Relaxed structures: TiCuAl6

In TiCuAl6, one Ti atom in 4 was replaced by Mg or W. All runs used one cell of 32 atoms, in which the atoms and the lattice relaxed.

TiCuAl6 (P4/mmm), relaxed in SG4 (VASP):
{"group": "P4/mmm", "cell": {"a": 3.895, "c": 7.989}, "sites": [["Al", "1c", 0.5, 0.5, 0], ["Al", "1d", 0.5, 0.5, 0.5], ["Al", "4i", 0, 0.5, 0.2556], ["Cu", "1b", 0, 0, 0.5], ["Ti", "1a", 0, 0, 0]]}

Mg substituting for Ti in TiCuAl6 (P4/mmm), 1 in 4, relaxed in r2SCAN (VASP):
{"group": "I4/mmm", "cell": {"a": 7.841, "c": 16.025}, "sites": [["Al", "8f", 0.25, 0.25, 0.25], ["Al", "8h", 0.2466, 0.2466, 0.5], ["Al", "16n", 0, 0.2456, 0.3709], ["Al", "16n", 0, 0.2573, 0.1274], ["Cu", "4d", 0, 0.5, 0.25], ["Cu", "4e", 0, 0, 0.2227], ["Mg", "2a", 0, 0, 0], ["Ti", "2b", 0, 0, 0.5], ["Ti", "4c", 0, 0.5, 0]]}

Mg substituting for Ti in TiCuAl6 (P4/mmm), 1 in 4, relaxed in PBEsol (Quantum ESPRESSO):
{"group": "I4/mmm", "cell": {"a": 7.834, "c": 16.059}, "sites": [["Al", "8f", 0.25, 0.25, 0.25], ["Al", "8h", 0.2461, 0.2461, 0.5], ["Al", "16n", 0, 0.2447, 0.371], ["Al", "16n", 0, 0.2592, 0.1269], ["Cu", "4d", 0, 0.5, 0.25], ["Cu", "4e", 0, 0, 0.2188], ["Mg", "2a", 0, 0, 0], ["Ti", "2b", 0, 0, 0.5], ["Ti", "4c", 0, 0.5, 0]]}

Mg substituting for Ti in TiCuAl6 (P4/mmm), 1 in 4, relaxed in SG4 (VASP):
{"group": "I4/mmm", "cell": {"a": 7.846, "c": 16.052}, "sites": [["Al", "8f", 0.25, 0.25, 0.25], ["Al", "8h", 0.2464, 0.2464, 0.5], ["Al", "16n", 0, 0.2451, 0.371], ["Al", "16n", 0, 0.2581, 0.1271], ["Cu", "4d", 0, 0.5, 0.25], ["Cu", "4e", 0, 0, 0.2223], ["Mg", "2a", 0, 0, 0], ["Ti", "2b", 0, 0, 0.5], ["Ti", "4c", 0, 0.5, 0]]}

W substituting for Ti in TiCuAl6 (P4/mmm), 1 in 4, relaxed in r2SCAN (VASP):
{"group": "I4/mmm", "cell": {"a": 7.77, "c": 15.959}, "sites": [["Al", "8f", 0.25, 0.25, 0.25], ["Al", "8h", 0.2476, 0.2476, 0], ["Al", "16n", 0, 0.2455, 0.1279], ["Al", "16n", 0, 0.2553, 0.3728], ["Cu", "4d", 0, 0.5, 0.25], ["Cu", "4e", 0, 0, 0.267], ["Ti", "2b", 0, 0, 0.5], ["Ti", "4c", 0, 0.5, 0], ["W", "2a", 0, 0, 0]]}

W substituting for Ti in TiCuAl6 (P4/mmm), 1 in 4, relaxed in PBEsol (Quantum ESPRESSO):
{"group": "I4/mmm", "cell": {"a": 7.759, "c": 15.978}, "sites": [["Al", "8f", 0.25, 0.25, 0.25], ["Al", "8h", 0.2478, 0.2478, 0], ["Al", "16n", 0, 0.2456, 0.1278], ["Al", "16n", 0, 0.2557, 0.3734], ["Cu", "4d", 0, 0.5, 0.25], ["Cu", "4e", 0, 0, 0.2701], ["Ti", "2b", 0, 0, 0.5], ["Ti", "4c", 0, 0.5, 0], ["W", "2a", 0, 0, 0]]}

W substituting for Ti in TiCuAl6 (P4/mmm), 1 in 4, relaxed in SG4 (VASP):
{"group": "I4/mmm", "cell": {"a": 7.77, "c": 15.991}, "sites": [["Al", "8f", 0.25, 0.25, 0.25], ["Al", "8h", 0.2478, 0.2478, 0], ["Al", "16n", 0, 0.2456, 0.1278], ["Al", "16n", 0, 0.2551, 0.3732], ["Cu", "4d", 0, 0.5, 0.25], ["Cu", "4e", 0, 0, 0.2673], ["Ti", "2b", 0, 0, 0.5], ["Ti", "4c", 0, 0.5, 0], ["W", "2a", 0, 0, 0]]}
